Relaxed structures: CdZnSe2

In CdZnSe2, every Se atom was replaced by O, S or Te. Each began in the structure of CdZnSe2, and the atoms and the lattice relaxed within its symmetry.

CdZnSe2 (Pmn21), relaxed in r2SCAN:
{"group": "Pmn2_1", "cell": {"a": 4.144, "b": 7.291, "c": 6.784}, "sites": [["Cd", "2a", 0, 0.0931, 0.9999], ["Se", "2a", 0, 0.1037, 0.3891], ["Se", "2a", 0, 0.4351, 0.8675], ["Zn", "2a", 0, 0.4224, 0.5023]]}

CdZnSe2 (Pmn21), relaxed in PBEsol:
{"group": "Pmn2_1", "cell": {"a": 4.117, "b": 7.227, "c": 6.741}, "sites": [["Cd", "2a", 0, 0.0927, 0.9998], ["Se", "2a", 0, 0.1033, 0.3883], ["Se", "2a", 0, 0.4348, 0.8679], ["Zn", "2a", 0, 0.4227, 0.5027]]}

CdZnO2 (Pmn21), relaxed in r2SCAN:
{"group": "Pmn2_1", "cell": {"a": 3.392, "b": 6.128, "c": 5.284}, "sites": [["Cd", "2a", 0, 0.103, 0.9865], ["O", "2a", 0, 0.1104, 0.4089], ["O", "2a", 0, 0.4457, 0.8697], ["Zn", "2a", 0, 0.4203, 0.4936]]}

CdZnS2 (Pmn21), relaxed in r2SCAN:
{"group": "Pmn2_1", "cell": {"a": 3.955, "b": 6.983, "c": 6.458}, "sites": [["Cd", "2a", 0, 0.0945, 0.9992], ["S", "2a", 0, 0.1052, 0.391], ["S", "2a", 0, 0.4367, 0.8668], ["Zn", "2a", 0, 0.4222, 0.5017]]}

CdZnS2 (Pmn21), relaxed in PBEsol:
{"group": "Pmn2_1", "cell": {"a": 3.926, "b": 6.917, "c": 6.417}, "sites": [["Cd", "2a", 0, 0.094, 0.9994], ["S", "2a", 0, 0.1048, 0.39], ["S", "2a", 0, 0.4363, 0.8672], ["Zn", "2a", 0, 0.4226, 0.5021]]}

CdZnTe2 (Pmn21), relaxed in r2SCAN:
{"group": "Pmn2_1", "cell": {"a": 4.452, "b": 7.8, "c": 7.32}, "sites": [["Cd", "2a", 0, 0.0912, 0.0015], ["Te", "2a", 0, 0.1012, 0.3869], ["Te", "2a", 0, 0.4321, 0.8679], ["Zn", "2a", 0, 0.4225, 0.5025]]}

CdZnTe2 (Pmn21), relaxed in PBEsol:
{"group": "Pmn2_1", "cell": {"a": 4.413, "b": 7.719, "c": 7.253}, "sites": [["Cd", "2a", 0, 0.0911, 0.0012], ["Te", "2a", 0, 0.1008, 0.3863], ["Te", "2a", 0, 0.4322, 0.8683], ["Zn", "2a", 0, 0.4227, 0.5029]]}

CdZnS2 (Pmn21), held on the lattice of CdZnSe2, relaxed in r2SCAN:
{"group": "Pmn2_1", "cell": {"a": 4.144, "b": 7.291, "c": 6.784}, "sites": [["Cd", "2a", 0, 0.0906, 0.0016], ["S", "2a", 0, 0.1036, 0.3895], ["S", "2a", 0, 0.4336, 0.8673], ["Zn", "2a", 0, 0.4199, 0.5002]]}

CdZnS2 (Pmn21), held on the lattice of CdZnSe2, relaxed in PBEsol:
{"group": "Pmn2_1", "cell": {"a": 4.116, "b": 7.227, "c": 6.741}, "sites": [["Cd", "2a", 0, 0.0901, 0.0017], ["S", "2a", 0, 0.103, 0.3887], ["S", "2a", 0, 0.4331, 0.8678], ["Zn", "2a", 0, 0.4202, 0.5005]]}
